Crystal record: Ti3Ni4Ge2SnSi (Imm2)

Ti3Ni4Ge2SnSi was built from Ti3Ni4Ge2Si2 (Immm) by replacing 50% of the Si by Sn in an ordered pattern.

How was it computed?
The geometry is from r2SCAN (VASP, 500 eV cutoff) under symmetry constraints. Values from the machine-learned potential SevenNet-l3i5 follow a separate relaxation.

Computing times, on virtual CPUs of a shared Intel Xeon server
Method | k-points | One run
r2SCAN (VASP) | 8×8×8 | not given
r2SCAN (GPAW) | 8×8×8 | 22 min on 8 CPUs
TM (VASP) | 8×8×8 | not given
HSE06 (VASP) | 5×5×5 | not given
SevenNet-l3i5 | n/a | under 1 s on 1 CPU
One run is the wall time to compute the 11-atom cell from scratch, at fixed geometry with those k-points, plus any analysis of its bands, orbitals and charges, which differs between methods.

The properties listed below are for a state with no moment on Ni.

Where are the atoms?
{"space_group": "Imm2 (No. 44)", "abc_angstrom": [3.809, 6.549, 12.557], "angles": [90, 90, 90], "sites": [["Sn", "2a", 0, 0, 0.7911], ["Si", "2a", 0, 0, 0.2136], ["Ti", "2a", 0, 0, 0.0134], ["Ti", "2b", 0, 0.5, 0.1194], ["Ti", "2b", 0.5, 0, 0.3724], ["Ni", "4d", 0, 0.3129, 0.675], ["Ni", "4d", 0, 0.2724, 0.3199], ["Ge", "4d", 0, 0.1983, 0.5003]]}

What does the calculation predict?
Property | Method and value
Formation energy (eV/atom) | r2SCAN gives −0.555, SevenNet-l3i5 gives −0.572
Volume per atom (Å³) | r2SCAN gives 14.24, SevenNet-l3i5 gives 14.53
Bulk modulus (GPa) | SevenNet-l3i5 gives 157

It has no band gap in r2SCAN.

What is known of its stability?
At 0 K, SevenNet-l3i5 finds it unstable, with imaginary vibration in a supercell of 44 atoms (down to 53i cm⁻¹).